Relaxed structures: PbWO4

In PbWO4 at 6 GPa, every Pb atom was replaced by Ca or Ba. Each began in the structure of PbWO4, and the atoms and the lattice relaxed at 6 GPa within its symmetry.

PbWO4 (I41/a), at 6 GPa, relaxed in r2SCAN+rVV10:
{"group": "I4_1/a", "origin": 2, "cell": {"a": 5.366, "c": 11.536}, "sites": [["O", "16f", 0.1541, 0.0205, 0.2108], ["Pb", "4b", 0, 0.25, 0.625], ["W", "4a", 0, 0.25, 0.125]]}

CaWO4 (I41/a), at 6 GPa, relaxed in r2SCAN+rVV10:
{"group": "I4_1/a", "origin": 2, "cell": {"a": 5.131, "c": 10.98}, "sites": [["Ca", "4b", 0, 0.25, 0.625], ["O", "16f", 0.1639, 0.0089, 0.2137], ["W", "4a", 0, 0.25, 0.125]]}

BaWO4 (I41/a), at 6 GPa, relaxed in r2SCAN+rVV10:
{"group": "I4_1/a", "origin": 2, "cell": {"a": 5.512, "c": 12.085}, "sites": [["Ba", "4b", 0, 0.25, 0.625], ["O", "16f", 0.1413, 0.0237, 0.2076], ["W", "4a", 0, 0.25, 0.125]]}
